Relaxed structures: NbN

The amount of S in NbN was varied, by putting it in place of one N atom in cells of 36, 16 and 8 atoms. In each cell the atoms and the lattice relaxed.

S substituting for N in NbN (P-6m2), 5.56% S, relaxed in PBEsol (VASP):
{"group": "R3m", "cell": {"a": 8.871, "c": 17.271}, "sites": [["N", "3a", 0, 0, 0.0299], ["N", "3a", 0, 0, 0.1946], ["N", "3a", 0, 0, 0.3601], ["N", "3a", 0, 0, 0.5274], ["N", "3a", 0, 0, 0.6933], ["N", "18c", 0.0021, 0.3347, 0.0278], ["N", "18c", 0.0027, 0.3354, 0.1944], ["Nb", "9b", 0.2167, 0.4333, 0.4415], ["Nb", "9b", 0.2168, 0.4337, 0.6143], ["Nb", "9b", 0.2217, 0.1109, 0.6105], ["Nb", "9b", 0.2218, 0.1109, 0.4444], ["Nb", "9b", 0.222, 0.111, 0.1119], ["Nb", "9b", 0.2221, 0.4443, 0.9442], ["S", "3a", 0, 0, 0.8612]]}

S substituting for N in NbN (P-6m2), 12.5% S, relaxed in PBEsol (VASP):
{"group": "P-6m2", "cell": {"a": 5.972, "c": 5.81}, "sites": [["N", "1a", 0, 0, 0], ["N", "3j", 0.0051, 0.5025, 0], ["N", "3k", 0.5019, 0.0038, 0.5], ["Nb", "2h", "1/3", "2/3", 0.2512], ["Nb", "6n", 0.3455, 0.1727, 0.2422], ["S", "1b", 0, 0, 0.5]]}

S substituting for N in NbN (P-6m2), 25% S, relaxed in PBEsol (VASP):
8
Lattice="-3.0206 0 -2.9539 3.0206 0 -2.9539 0 -5.2943 -2.9539" pbc="T T T"
Nb 1.51 -2.575 -5.852
Nb 0 -0.082 -5.908
N 1.51 -4.457 -4.431
S -1.51 -4.351 -4.431
N -0.035 -1.763 -4.431
Nb 1.51 -2.575 -3.01
Nb 0 -0.082 -2.954
N 0.035 -1.763 -1.477
